Relaxed structures: Ca3ScAu4

In Ca3ScAu4, a fraction x of the Au atoms was replaced by Cu. Every composition used one cell of 16 atoms with 8 of these sites, and the atoms and the lattice relaxed.

Ca6Sc2Cu3Au5 (I4mm), relaxed in PBEsol (VASP):
{"group": "I4mm", "cell": {"a": 4.896, "c": 28.261}, "sites": [["Au", "2a", 0, 0, 0.1966], ["Au", "2a", 0, 0, 0.3033], ["Au", "2a", 0, 0, 0.5628], ["Au", "2a", 0, 0, 0.7011], ["Au", "2a", 0, 0, 0.9362], ["Ca", "4b", 0, 0.5, 0.128], ["Ca", "4b", 0, 0.5, 0.3716], ["Ca", "4b", 0, 0.5, 0.4997], ["Cu", "2a", 0, 0, 0.0632], ["Cu", "2a", 0, 0, 0.4363], ["Cu", "2a", 0, 0, 0.7995], ["Sc", "4b", 0, 0.5, 0.2512]]}

Ca6Sc2Cu5Au3 (I4mm), relaxed in PBEsol (VASP):
{"group": "I4mm", "cell": {"a": 4.872, "c": 28.012}, "sites": [["Au", "2a", 0, 0, 0.1997], ["Au", "2a", 0, 0, 0.5634], ["Au", "2a", 0, 0, 0.8011], ["Ca", "4b", 0, 0.5, 0.1286], ["Ca", "4b", 0, 0.5, 0.3718], ["Ca", "4b", 0, 0.5, 0.4991], ["Cu", "2a", 0, 0, 0.0623], ["Cu", "2a", 0, 0, 0.3004], ["Cu", "2a", 0, 0, 0.4358], ["Cu", "2a", 0, 0, 0.7007], ["Cu", "2a", 0, 0, 0.9368], ["Sc", "4b", 0, 0.5, 0.2504]]}

Ca3ScCu3Au (I4/mmm), relaxed in PBEsol (VASP):
{"group": "I4/mmm", "cell": {"a": 4.859, "c": 27.889}, "sites": [["Au", "4e", 0, 0, 0.1989], ["Ca", "4c", 0, 0.5, 0], ["Ca", "8g", 0, 0.5, 0.1278], ["Cu", "4e", 0, 0, 0.0626], ["Cu", "4e", 0, 0, 0.3004], ["Cu", "4e", 0, 0, 0.4373], ["Sc", "4d", 0, 0.5, 0.25]]}

Ca3ScCu4 (P4/mmm), relaxed in r2SCAN (VASP):
{"group": "P4/mmm", "cell": {"a": 3.444, "c": 14.0}, "sites": [["Ca", "1a", 0, 0, 0], ["Ca", "2g", 0, 0, 0.2591], ["Cu", "2h", 0.5, 0.5, 0.1278], ["Cu", "2h", 0.5, 0.5, 0.4048], ["Sc", "1b", 0, 0, 0.5]]}

Ca3ScCu4 (P4/mmm), relaxed in PBEsol (VASP):
{"group": "P4/mmm", "cell": {"a": 3.405, "c": 13.845}, "sites": [["Ca", "1a", 0, 0, 0], ["Ca", "2g", 0, 0, 0.2587], ["Cu", "2h", 0.5, 0.5, 0.1277], ["Cu", "2h", 0.5, 0.5, 0.4039], ["Sc", "1b", 0, 0, 0.5]]}
